Computed properties of Ti2NbWCo4Al4 (Cm)

This crystal was derived from TiTaCo2Al2 (Amm2; itself made from TiAl2 by substitution) by replacing 50% of the Ta by Nb in an ordered pattern, then replacing Ta by W.

Method
VASP relaxed the cell in r2SCAN, with PBE PAW potentials (Al, Ti_sv, Co, Nb_sv, W_sv), a 450 eV cutoff, Gaussian smearing of 0.1 eV. A copy was also relaxed with PBEsol (VASP) and the machine-learned potential SevenNet-l3i5.

Computing times, on virtual CPUs of a shared Intel Xeon server
Method | k-points | One run
r2SCAN (VASP) | 7×7×5 | not given
r2SCAN (GPAW) | 7×7×5 | 5.4 min on 8 CPUs
PBEsol (VASP) | 7×7×5 | not given
rSCAN (VASP) | 7×7×5 | not given
SevenNet-l3i5 | n/a | under 1 s on 1 CPU
One run is the wall time to compute the 12-atom cell from scratch, at fixed geometry with those k-points, plus any analysis of its bands, orbitals and charges, which differs between methods.

The properties listed below are for a state with no moment on Co. The density of states is a broadened average over interpolated bands, and can be 20% or more from the value at the Fermi level itself.

Structure
The crystal is monoclinic, Cm (No. 8), with a = 5.810 Å, b = 8.515 Å, c = 6.712 Å, β = 102.5°. Its sites are Al 4b (0.499, 0.253, 0.994), 4b (0.346, 0.250, 0.383); Ti 2a (0.917, 0, 0.668), 2a (0.417, 0, 0.671); Co 2a (0.745, 0, 0.970), 2a (0.240, 0, 0.969), 4b (0.171, 0.251, 0.682); Nb 2a (0.573, 0, 0.295); W 2a (0.077, 0, 0.309).

Stability
At 0 K, SevenNet-l3i5 finds no imaginary vibration in a supercell of 48 atoms.

Properties
Property | Method and value
Formation energy (eV/atom) | r2SCAN gives −0.255, PBEsol gives −0.313, SevenNet-l3i5 gives −0.387
Volume per atom (Å³) | r2SCAN gives 13.51, PBEsol gives 13.35, SevenNet-l3i5 gives 13.76
Bulk modulus (GPa) | SevenNet-l3i5 gives 171
Density of states within 0.4 eV of E_F (states/eV per atom) | r2SCAN gives 0.63, PBEsol gives 0.69

It has no band gap in r2SCAN, and the states at the Fermi level are mainly Co d.